Relaxed structures: Ta6Te3S

Hydrostatic pressure was applied to Ta6Te3S. The atoms and the lattice relaxed at each pressure.

Ta6Te3S (Amm2), at 2 GPa, relaxed in r2SCAN+D3(BJ) (VASP):
{"group": "Amm2", "cell": {"a": 4.806, "b": 4.815, "c": 17.923}, "sites": [["S", "2a", 0, 0, 0.8572], ["Ta", "2a", 0, 0, 0.0001], ["Ta", "2a", 0, 0, 0.4112], ["Ta", "2a", 0, 0, 0.5821], ["Ta", "2b", 0.5, 0, 0.0817], ["Ta", "2b", 0.5, 0, 0.4969], ["Ta", "2b", 0.5, 0, 0.9115], ["Te", "2a", 0, 0, 0.1678], ["Te", "2b", 0.5, 0, 0.3232], ["Te", "2b", 0.5, 0, 0.6683]]}

Ta6Te3S (Amm2), at 2 GPa, relaxed in rev-vdW-DF2 (VASP):
{"group": "Amm2", "cell": {"a": 4.815, "b": 4.823, "c": 18.0}, "sites": [["S", "2a", 0, 0, 0.8568], ["Ta", "2a", 0, 0, 0], ["Ta", "2a", 0, 0, 0.4118], ["Ta", "2a", 0, 0, 0.5813], ["Ta", "2b", 0.5, 0, 0.0809], ["Ta", "2b", 0.5, 0, 0.4969], ["Ta", "2b", 0.5, 0, 0.9122], ["Te", "2a", 0, 0, 0.1685], ["Te", "2b", 0.5, 0, 0.3222], ["Te", "2b", 0.5, 0, 0.6693]]}

Ta6Te3S (Amm2), at 4 GPa, relaxed in r2SCAN+D3(BJ) (VASP):
{"group": "Amm2", "cell": {"a": 4.791, "b": 4.8, "c": 17.589}, "sites": [["S", "2a", 0, 0, 0.8543], ["Ta", "2a", 0, 0, 0.4097], ["Ta", "2a", 0, 0, 0.5836], ["Ta", "2a", 0, 0, 0.9999], ["Ta", "2b", 0.5, 0, 0.0832], ["Ta", "2b", 0.5, 0, 0.4969], ["Ta", "2b", 0.5, 0, 0.9099], ["Te", "2a", 0, 0, 0.1703], ["Te", "2b", 0.5, 0, 0.3214], ["Te", "2b", 0.5, 0, 0.6708]]}

Ta6Te3S (Amm2), at 4 GPa, relaxed in rev-vdW-DF2 (VASP):
{"group": "Amm2", "cell": {"a": 4.8, "b": 4.809, "c": 17.644}, "sites": [["S", "2a", 0, 0, 0.8536], ["Ta", "2a", 0, 0, 0.4102], ["Ta", "2a", 0, 0, 0.583], ["Ta", "2a", 0, 0, 0.9998], ["Ta", "2b", 0.5, 0, 0.0825], ["Ta", "2b", 0.5, 0, 0.497], ["Ta", "2b", 0.5, 0, 0.9104], ["Te", "2a", 0, 0, 0.1712], ["Te", "2b", 0.5, 0, 0.3203], ["Te", "2b", 0.5, 0, 0.6719]]}

Ta6Te3S (Amm2), at 6 GPa, relaxed in r2SCAN+D3(BJ) (VASP):
{"group": "Amm2", "cell": {"a": 4.777, "b": 4.786, "c": 17.32}, "sites": [["S", "2a", 0, 0, 0.852], ["Ta", "2a", 0, 0, 0.4085], ["Ta", "2a", 0, 0, 0.5849], ["Ta", "2a", 0, 0, 0.9998], ["Ta", "2b", 0.5, 0, 0.0844], ["Ta", "2b", 0.5, 0, 0.4969], ["Ta", "2b", 0.5, 0, 0.9085], ["Te", "2a", 0, 0, 0.1723], ["Te", "2b", 0.5, 0, 0.32], ["Te", "2b", 0.5, 0, 0.6727]]}

Ta6Te3S (Amm2), at 6 GPa, relaxed in rev-vdW-DF2 (VASP):
{"group": "Amm2", "cell": {"a": 4.786, "b": 4.795, "c": 17.366}, "sites": [["S", "2a", 0, 0, 0.8511], ["Ta", "2a", 0, 0, 0.4089], ["Ta", "2a", 0, 0, 0.5843], ["Ta", "2a", 0, 0, 0.9997], ["Ta", "2b", 0.5, 0, 0.0838], ["Ta", "2b", 0.5, 0, 0.497], ["Ta", "2b", 0.5, 0, 0.909], ["Te", "2a", 0, 0, 0.1733], ["Te", "2b", 0.5, 0, 0.3189], ["Te", "2b", 0.5, 0, 0.6739]]}
